Relaxed structures: Sn2Te5

In Sn2Te5, every Te atom was replaced by S or Se. Each began in the structure of Sn2Te5, and the atoms and the lattice relaxed within its symmetry.

Sn2Te5 (C2/m), relaxed in BEEF-vdW (VASP):
{"group": "C2/m", "cell": {"a": 14.796, "b": 4.385, "c": 9.969, "beta": 124.2}, "sites": [["Sn", "4i", 0.1209, 0.5, 0.3596], ["Te", "2a", 0, 0, 0], ["Te", "4i", 0.1057, 0.5, 0.9098], ["Te", "4i", 0.1153, 0, 0.5663]]}

Sn2S5 (C2/m), unstable to distortion according to a learned potential, relaxed in PBEsol (our DFT code):
{"group": "C2/m", "cell": {"a": 12.997, "b": 3.636, "c": 8.308, "beta": 117.31}, "sites": [["S", "2a", 0, 0, 0], ["S", "4i", 0.079, 0.5, 0.8908], ["S", "4i", 0.0905, 0, 0.5505], ["Sn", "4i", 0.1266, 0.5, 0.3498]]}

Sn2S5 (C2/m), unstable to distortion according to a learned potential, relaxed in r2SCAN (our DFT code):
{"group": "C2/m", "cell": {"a": 13.588, "b": 3.667, "c": 8.692, "beta": 116.38}, "sites": [["S", "2a", 0, 0, 0], ["S", "4i", 0.0708, 0.5, 0.8842], ["S", "4i", 0.0845, 0, 0.5391], ["Sn", "4i", 0.1206, 0.5, 0.3488]]}

Sn2Se5 (C2/m), unstable to distortion according to a learned potential, relaxed in PBEsol (our DFT code):
{"group": "C2/m", "cell": {"a": 13.126, "b": 3.896, "c": 8.683, "beta": 119.22}, "sites": [["Se", "2a", 0, 0, 0], ["Se", "4i", 0.0944, 0.5, 0.8953], ["Se", "4i", 0.1073, 0, 0.5624], ["Sn", "4i", 0.1264, 0.5, 0.3512]]}

Sn2Se5 (C2/m), unstable to distortion according to a learned potential, relaxed in r2SCAN (our DFT code):
{"group": "C2/m", "cell": {"a": 13.71, "b": 3.918, "c": 9.148, "beta": 120.19}, "sites": [["Se", "2a", 0, 0, 0], ["Se", "4i", 0.0866, 0.5, 0.8943], ["Se", "4i", 0.1009, 0, 0.553], ["Sn", "4i", 0.1226, 0.5, 0.3557]]}

Sn2Se5 (C2/m), unstable to distortion according to a learned potential, relaxed in BEEF-vdW (VASP):
{"group": "C2/m", "cell": {"a": 13.855, "b": 3.997, "c": 9.259, "beta": 119.68}, "sites": [["Se", "2a", 0, 0, 0], ["Se", "4i", 0.0889, 0.5, 0.897], ["Se", "4i", 0.1006, 0, 0.5522], ["Sn", "4i", 0.1209, 0.5, 0.3509]]}
